Orthorhombic SrGdBi3 from first principles

The starting structure is that of Sr2Bi3 (Pnna), with the Sr on one of its sites replaced by Gd.

Method
VASP relaxed the atoms and the lattice in PBE+U, with PBE PAW potentials (Sr_sv, Gd, Bi), a 520 eV cutoff, Gaussian smearing of 0.1 eV, U = 6 eV on Gd f and 2×4×4 k-points along the computed cell's own vectors. The spins are collinear and spin–orbit coupling is left out, so no moment has an orbital part. An atom's moment is the part within a sphere round it, so the atoms' moments needn't add up to the cell's. In a test, a search of spin orders like the one below ended with antiparallel spins for three in four known antiferromagnets, and with parallel ones for seven in eight ferromagnets.

Computing times, on virtual CPUs of a shared Intel Xeon server
Method | k-points | Work | Runs | Total CPU time
PBE+U (VASP) | 2×4×4 | 1 cell of 20 atoms, relaxed | 8 | 37 h
A total includes any relaxation, mostly from another method's geometry, and further runs for band edges, spin states, other properties or references, whose cells and meshes can differ.

The PBE+U formation energy is against the pure elements, each relaxed by the same method, and has no fitted corrections. In a test on known compounds, such values lay typically 0.05 eV per atom from measured enthalpies, and over 0.18 in one case of ten. It doesn't show whether the crystal is stable against other compounds.

Structure
The crystal is orthorhombic (Pnna). Its 20-atom cell in fractional coordinates:
a, b, c = 15.804, 6.622, 6.456 Å; α, β, γ = 90°, 90°, 90°
Sr 0.25 0 0.9436
Sr 0.25 0.5 0.5564
Sr 0.75 0 0.0564
Sr 0.75 0.5 0.4436
Gd 0.9994 0.75 0.75
Gd 0.5006 0.25 0.75
Gd 0.0006 0.25 0.25
Gd 0.4994 0.75 0.25
Bi 0.4481 0.75 0.75
Bi 0.0519 0.25 0.75
Bi 0.5519 0.25 0.25
Bi 0.9481 0.75 0.25
Bi 0.1475 0.9359 0.4217
Bi 0.3525 0.0641 0.4217
Bi 0.3525 0.4359 0.0783
Bi 0.1475 0.5641 0.0783
Bi 0.8525 0.0641 0.5783
Bi 0.6475 0.9359 0.5783
Bi 0.6475 0.5641 0.9217
Bi 0.8525 0.4359 0.9217

Spin moments in μB, in the same order of atoms:
PBE+U: 0.00 0.00 0.00 0.00 6.94 6.94 −6.94 −6.94 0.01 0.01 −0.01 −0.01 0.00 0.00 0.00 0.00 0.00 0.00 0.00 0.00

Results
Property | Method and value
Net spin moment of the 20-atom cell | PBE+U gives 0.00 μB
Formation energy | PBE+U gives −0.656 eV/atom
Volume | PBE+U gives 33.78 Å³ per atom

In PBE+U the state given has antiparallel spins that cancel, and no gap or one of under 0.1 eV. Its spins started with sizes of 7 μB on Gd. The crystal was first relaxed from a start with parallel spins, and two other patterns of signs were then tried at that geometry. The lower lay 2 meV per atom of Gd below the first state, so it was relaxed in its turn and is the one given. The first had parallel spins, with a net moment of 28.50 μB for this cell. So small a difference leaves the true order open. The relaxation kept the symmetry of the atoms and their starting spins. Any distortions of under 0.02 Å were then averaged out.